Cr2Pt3Cu (P4/mmm)

This crystal was built from Cr2Rh3Cu (P4/mmm) by replacing Rh by Co, then replacing Co by Pt.

The geometry is from PBEsol (VASP, 500 eV cutoff) under symmetry constraints. Single-point runs followed with OFR2 (VASP). Values from the machine-learned potential PET-OMat-S follow a separate relaxation.

Computing times, on virtual CPUs of a shared Intel Xeon server
Method | k-points | One run
PBEsol (VASP) | 14×14×4 | not given
OFR2 (VASP) | 14×14×4 | not given
PET-OMat-S | n/a | under 1 s on 1 CPU
PBEsol+DMFT (w2dynamics) | 18×18×4 | 7.1 min on 8 CPUs
One run is the wall time to compute the 6-atom cell from scratch, at fixed geometry with those k-points, plus any analysis of its bands, orbitals and charges, which differs between methods. DMFT's k-points and times are for primitive cells, which can have fewer atoms, and one run covers its bands and all the iterations of its loop.

OFR2 is an orbital-free form of r2SCAN, made for metals, which takes the density's Laplacian in place of the kinetic energy density. The density of states is a broadened average over interpolated bands, and can be 20% or more from the value at the Fermi level itself. The spins were started parallel, and another order may lie lower.

data_Cr2Pt3Cu
_symmetry_space_group_name_H-M 'P4/mmm'
_symmetry_Int_Tables_number 123
_cell_length_a 2.667
_cell_length_b 2.667
_cell_length_c 11.103
_cell_angle_alpha 90
_cell_angle_beta 90
_cell_angle_gamma 90
loop_
_atom_site_label
_atom_site_fract_x
_atom_site_fract_y
_atom_site_fract_z
Cr1 0 0 0.1707
Cu1 0 0 0.5
Pt1 0.5 0.5 0
Pt2 0.5 0.5 0.3288

Property | PBEsol | PET-OMat-S | OFR2
Formation energy (eV/atom) | −0.194 | −0.196 | n/a
Spin moment per atom (μB) | 0.14 | n/a | 0.27
Volume per atom (Å³) | 13.16 | 13.62 | n/a
Bulk modulus (GPa) | n/a | 200 | n/a
Density of states at E_F (states/eV per atom) | 0.82 | n/a | 0.71

It has no band gap in PBEsol, and the states at the Fermi level are mainly Cr d and Pt d. Dynamical mean-field theory (PBEsol+DMFT in w2dynamics; U = 4.5 eV and J = 0.7 eV on Cr d) describes the paramagnet at 600 K. Such results depend on U and J. The paramagnet is a metal whose quasiparticles are damped, so its mass enhancement is rough. It has a mass enhancement of 2.3 and unscreened d moments of up to 1.3 μB.

At 0 K, PET-OMat-S finds no imaginary vibration at the zone centre.